Relaxed structures: TaNb2Mo3

In TaNb2Mo3, every Nb atom was replaced by Ti, V or W. Each began in the structure of TaNb2Mo3, and the atoms and the lattice relaxed within its symmetry.

TaNb2Mo3 (I4/mmm), relaxed in r2SCAN:
{"group": "I4/mmm", "cell": {"a": 4.553, "c": 19.28}, "sites": [["Mo", "4d", 0, 0.5, 0.25], ["Mo", "8g", 0, 0.5, 0.0833], ["Nb", "2a", 0, 0, 0], ["Nb", "2b", 0, 0, 0.5], ["Nb", "4e", 0, 0, 0.167], ["Ta", "4e", 0, 0, 0.3335]]}

TaNb2Mo3 (I4/mmm), relaxed in PBEsol:
{"group": "I4/mmm", "cell": {"a": 4.52, "c": 19.146}, "sites": [["Mo", "4d", 0, 0.5, 0.25], ["Mo", "8g", 0, 0.5, 0.0832], ["Nb", "2a", 0, 0, 0], ["Nb", "2b", 0, 0, 0.5], ["Nb", "4e", 0, 0, 0.1669], ["Ta", "4e", 0, 0, 0.3335]]}

TaNb2Mo3 (I4/mmm), relaxed in HSE06:
{"group": "I4/mmm", "cell": {"a": 4.536, "c": 19.197}, "sites": [["Mo", "4d", 0, 0.5, 0.25], ["Mo", "8g", 0, 0.5, 0.0831], ["Nb", "2a", 0, 0, 0], ["Nb", "2b", 0, 0, 0.5], ["Nb", "4e", 0, 0, 0.167], ["Ta", "4e", 0, 0, 0.3336]]}

TaTi2Mo3 (I4/mmm), relaxed in PBEsol:
{"group": "I4/mmm", "cell": {"a": 4.46, "c": 18.898}, "sites": [["Mo", "4d", 0, 0.5, 0.25], ["Mo", "8g", 0, 0.5, 0.0826], ["Ta", "4e", 0, 0, 0.3336], ["Ti", "2a", 0, 0, 0], ["Ti", "2b", 0, 0, 0.5], ["Ti", "4e", 0, 0, 0.1657]]}

TaTi2Mo3 (I4/mmm), relaxed in HSE06:
{"group": "I4/mmm", "cell": {"a": 4.488, "c": 18.918}, "sites": [["Mo", "4d", 0, 0.5, 0.25], ["Mo", "8g", 0, 0.5, 0.0825], ["Ta", "4e", 0, 0, 0.3337], ["Ti", "2a", 0, 0, 0], ["Ti", "2b", 0, 0, 0.5], ["Ti", "4e", 0, 0, 0.1657]]}

TaV2Mo3 (I4/mmm), relaxed in PBEsol:
{"group": "I4/mmm", "cell": {"a": 4.378, "c": 18.552}, "sites": [["Mo", "4d", 0, 0.5, 0.25], ["Mo", "8g", 0, 0.5, 0.0807], ["Ta", "4e", 0, 0, 0.3343], ["V", "2a", 0, 0, 0], ["V", "2b", 0, 0, 0.5], ["V", "4e", 0, 0, 0.1657]]}

TaV2Mo3 (I4/mmm), relaxed in HSE06:
{"group": "I4/mmm", "cell": {"a": 4.388, "c": 18.599}, "sites": [["Mo", "4d", 0, 0.5, 0.25], ["Mo", "8g", 0, 0.5, 0.0805], ["Ta", "4e", 0, 0, 0.3346], ["V", "2a", 0, 0, 0], ["V", "2b", 0, 0, 0.5], ["V", "4e", 0, 0, 0.1663]]}

TaW2Mo3 (I4/mmm), relaxed in PBEsol:
{"group": "I4/mmm", "cell": {"a": 4.463, "c": 18.994}, "sites": [["Mo", "4d", 0, 0.5, 0.25], ["Mo", "8g", 0, 0.5, 0.0823], ["Ta", "4e", 0, 0, 0.3338], ["W", "2a", 0, 0, 0], ["W", "2b", 0, 0, 0.5], ["W", "4e", 0, 0, 0.1668]]}

TaW2Mo3 (I4/mmm), relaxed in HSE06:
{"group": "I4/mmm", "cell": {"a": 4.475, "c": 19.028}, "sites": [["Mo", "4d", 0, 0.5, 0.25], ["Mo", "8g", 0, 0.5, 0.0821], ["Ta", "4e", 0, 0, 0.3339], ["W", "2a", 0, 0, 0], ["W", "2b", 0, 0, 0.5], ["W", "4e", 0, 0, 0.1669]]}

TaV2Mo3 (I4/mmm), held on the lattice of TaNb2Mo3, relaxed in r2SCAN:
{"group": "I4/mmm", "cell": {"a": 4.553, "c": 19.282}, "sites": [["Mo", "4d", 0, 0.5, 0.25], ["Mo", "8g", 0, 0.5, 0.0809], ["Ta", "4e", 0, 0, 0.3344], ["V", "2a", 0, 0, 0], ["V", "2b", 0, 0, 0.5], ["V", "4e", 0, 0, 0.1663]]}

TaV2Mo3 (I4/mmm), held on the lattice of TaNb2Mo3, relaxed in PBEsol:
{"group": "I4/mmm", "cell": {"a": 4.52, "c": 19.144}, "sites": [["Mo", "4d", 0, 0.5, 0.25], ["Mo", "8g", 0, 0.5, 0.0809], ["Ta", "4e", 0, 0, 0.3343], ["V", "2a", 0, 0, 0], ["V", "2b", 0, 0, 0.5], ["V", "4e", 0, 0, 0.166]]}

TaV2Mo3 (I4/mmm), held on the lattice of TaNb2Mo3, relaxed in HSE06:
{"group": "I4/mmm", "cell": {"a": 4.536, "c": 19.197}, "sites": [["Mo", "4d", 0, 0.5, 0.25], ["Mo", "8g", 0, 0.5, 0.0805], ["Ta", "4e", 0, 0, 0.3349], ["V", "2a", 0, 0, 0], ["V", "2b", 0, 0, 0.5], ["V", "4e", 0, 0, 0.1671]]}
